Computed properties of Ca2InSbO6 (C2/m)

The starting structure is a calculated one from the Alexandria database (agm002364691).

How was it computed?
We optimised the atoms and lattice with plane-wave r2SCAN, keeping the symmetry. We then ran the hybrid HSE06 on the result. For comparison we relaxed it with PBEsol.

Computing times, on virtual CPUs of a shared Intel Xeon server
Method | k-points | One run
r2SCAN | 6×6×6 | 1.6 min on 1 CPU
PBEsol | 6×6×6 | 81 s on 1 CPU
r2SCAN+D3(BJ)-ATM | 6×6×6 | 48 s on 1 CPU
HSE06 | 3×3×3 | 38 s on 1 CPU
RS-DDH | 3×3×3 | 40 s on 1 CPU
One run is the wall time to compute the 10-atom cell from scratch, at fixed geometry with those k-points, plus any analysis of its bands, orbitals and charges, which differs between methods. One run of RS-DDH leaves out the run for its permittivity.

Spin-orbit coupling is left out of the properties listed below, though the crystal holds Sb.

What does the calculation predict?
Property | Method and value
Band gap (eV) | r2SCAN gives 2.93, HSE06 gives 3.86, PBEsol gives 2.16
Formation energy (eV/atom) | r2SCAN gives −2.407, PBEsol gives −2.231
Volume per atom (Å³) | r2SCAN gives 12.64, PBEsol gives 12.63
Mean static permittivity | r2SCAN gives 31.3
Bulk modulus (GPa) | PBEsol gives 150
Harmonic-mean electron mass (m_e) | r2SCAN gives 0.383, PBEsol gives 0.381

In r2SCAN the gap is indirect; the valence edge is mainly O p; the conduction edge is mainly O s, In s and O p.

What is known of its stability?
At 0 K, r2SCAN finds no imaginary vibration at the zone centre, though PBEsol finds a vibration that is very soft or unstable.

Where are the atoms?
The crystal is monoclinic (C2/m). Its primitive cell in POSCAR format:
Ca2InSbO6
1.0
2.7603 -2.8244 3.9805
2.7603 2.8244 3.9805
-5.6221 0 -0.0018
O Ca In Sb
6 2 1 1
Direct
0.2635 0.2635 0.1516
0.7365 0.7365 0.8484
0.8066 0.3206 0.3256
0.1934 0.6794 0.6744
0.6794 0.1934 0.6744
0.3206 0.8066 0.3256
0.2483 0.2483 0.7257
0.7517 0.7517 0.2743
0 0 0
0.5 0.5 0.5

Ca has 5 O at 2.31 to 2.43 Å; In has 6 O at 2.13 to 2.18 Å; Sb has 6 O at 1.98 to 1.99 Å.